Relaxed structures: NbW4Mo

Hydrostatic pressure was applied to NbW4Mo. The atoms and the lattice relaxed at each pressure.

NbW4Mo (C2/m), at 2 GPa, relaxed in r2SCAN:
{"group": "C2/m", "cell": {"a": 9.526, "b": 4.498, "c": 5.491, "beta": 125.14}, "sites": [["Mo", "2c", 0, 0, 0.5], ["Nb", "2a", 0, 0, 0], ["W", "4i", 0.1648, 0.5, 0.8316], ["W", "4i", 0.1686, 0.5, 0.3352]]}

NbW4Mo (C2/m), at 2 GPa, relaxed in PBEsol:
{"group": "C2/m", "cell": {"a": 9.471, "b": 4.475, "c": 5.458, "beta": 125.12}, "sites": [["Mo", "2c", 0, 0, 0.5], ["Nb", "2a", 0, 0, 0], ["W", "4i", 0.165, 0.5, 0.8317], ["W", "4i", 0.1683, 0.5, 0.3349]]}

NbW4Mo (C2/m), at 2 GPa, relaxed in HSE06:
{"group": "C2/m", "cell": {"a": 9.509, "b": 4.483, "c": 5.469, "beta": 125.09}, "sites": [["Mo", "2c", 0, 0, 0.5], ["Nb", "2a", 0, 0, 0], ["W", "4i", 0.1646, 0.5, 0.8313], ["W", "4i", 0.1688, 0.5, 0.3351]]}

NbW4Mo (C2/m), at 4 GPa, relaxed in r2SCAN:
{"group": "C2/m", "cell": {"a": 9.504, "b": 4.488, "c": 5.479, "beta": 125.14}, "sites": [["Mo", "2c", 0, 0, 0.5], ["Nb", "2a", 0, 0, 0], ["W", "4i", 0.1648, 0.5, 0.8316], ["W", "4i", 0.1686, 0.5, 0.3351]]}

NbW4Mo (C2/m), at 4 GPa, relaxed in PBEsol:
{"group": "C2/m", "cell": {"a": 9.45, "b": 4.465, "c": 5.446, "beta": 125.11}, "sites": [["Mo", "2c", 0, 0, 0.5], ["Nb", "2a", 0, 0, 0], ["W", "4i", 0.1651, 0.5, 0.8317], ["W", "4i", 0.1683, 0.5, 0.3348]]}

NbW4Mo (C2/m), at 4 GPa, relaxed in HSE06:
{"group": "C2/m", "cell": {"a": 9.488, "b": 4.473, "c": 5.458, "beta": 125.1}, "sites": [["Mo", "2c", 0, 0, 0.5], ["Nb", "2a", 0, 0, 0], ["W", "4i", 0.1647, 0.5, 0.8312], ["W", "4i", 0.1688, 0.5, 0.3351]]}

NbW4Mo (C2/m), at 6 GPa, relaxed in r2SCAN:
{"group": "C2/m", "cell": {"a": 9.484, "b": 4.478, "c": 5.467, "beta": 125.14}, "sites": [["Mo", "2c", 0, 0, 0.5], ["Nb", "2a", 0, 0, 0], ["W", "4i", 0.1648, 0.5, 0.8315], ["W", "4i", 0.1686, 0.5, 0.335]]}

NbW4Mo (C2/m), at 6 GPa, relaxed in PBEsol:
{"group": "C2/m", "cell": {"a": 9.429, "b": 4.456, "c": 5.434, "beta": 125.11}, "sites": [["Mo", "2c", 0, 0, 0.5], ["Nb", "2a", 0, 0, 0], ["W", "4i", 0.1651, 0.5, 0.8316], ["W", "4i", 0.1683, 0.5, 0.3347]]}

NbW4Mo (C2/m), at 6 GPa, relaxed in HSE06:
{"group": "C2/m", "cell": {"a": 9.468, "b": 4.464, "c": 5.447, "beta": 125.1}, "sites": [["Mo", "2c", 0, 0, 0.5], ["Nb", "2a", 0, 0, 0], ["W", "4i", 0.1647, 0.5, 0.8312], ["W", "4i", 0.1687, 0.5, 0.335]]}
